Computed properties of Ga2Al2Te3Se3 (Cm)

Ga2Al2Te3Se3 was built from GaAlS3 (Cmc21) by replacing 50% of the S by Te in an ordered pattern, then replacing S by Se.

Structure relaxed by rVV10 in our DFT code. Also run on that structure: the hybrid HSE06 (our DFT code). Relaxed separately: r2SCAN+rVV10 (our DFT code).

Computing times, on virtual CPUs of a shared AMD EPYC server
Method | k-points | One run
rVV10 (our DFT code) | 7×4×7 | 3.3 min on 1 CPU
r2SCAN+rVV10 (our DFT code) | 7×4×7 | 72 s on 2 CPUs
HSE06 (our DFT code) | 4×3×4 | 2 min on 2 CPUs
DD-PBE0 (VASP) | 4×3×4 | not given
One run is the wall time to compute the 10-atom cell from scratch, at fixed geometry with those k-points, plus any analysis of its bands, orbitals and charges, which differs between methods. One run of DD-PBE0 (VASP) leaves out the run for its permittivity.

Spin-orbit coupling is left out of the properties listed below, though the crystal holds Te. The geometry comes from the rVV10 functional, which tends to make lattice constants too large, by up to about 3%.

data_Ga2Al2Te3Se3
_symmetry_space_group_name_H-M 'Cm'
_symmetry_Int_Tables_number 8
_cell_length_a 20.526
_cell_length_b 4.052
_cell_length_c 6.494
_cell_angle_alpha 90
_cell_angle_beta 91.01
_cell_angle_gamma 90
loop_
_atom_site_label
_atom_site_fract_x
_atom_site_fract_y
_atom_site_fract_z
Al1 0.6667 0 0.5639
Al2 0.3292 0 0.0375
Se1 0.8878 0 0.8759
Se2 0.1105 0 0.3828
Te1 0.771 0 0.2928
Se3 0.2242 0 0.7981
Te2 0.5601 0 0.8336
Te3 0.4434 0 0.3223
Ga1 0.8842 0 0.5024
Ga2 0.1229 0 0.0119

Band gap (eV): rVV10 gives 0.75, HSE06 gives 1.57, r2SCAN+rVV10 gives 1.40
Formation energy (eV/atom): rVV10 gives −0.475, r2SCAN+rVV10 gives −0.610
Volume per atom (Å³): rVV10 gives 27.00, r2SCAN+rVV10 gives 25.98
Bulk modulus (GPa): r2SCAN+rVV10 gives 34

In rVV10 the gap is direct; the valence edge is mainly Te p and Se p.

At 0 K, rVV10 finds no imaginary vibration at the zone centre.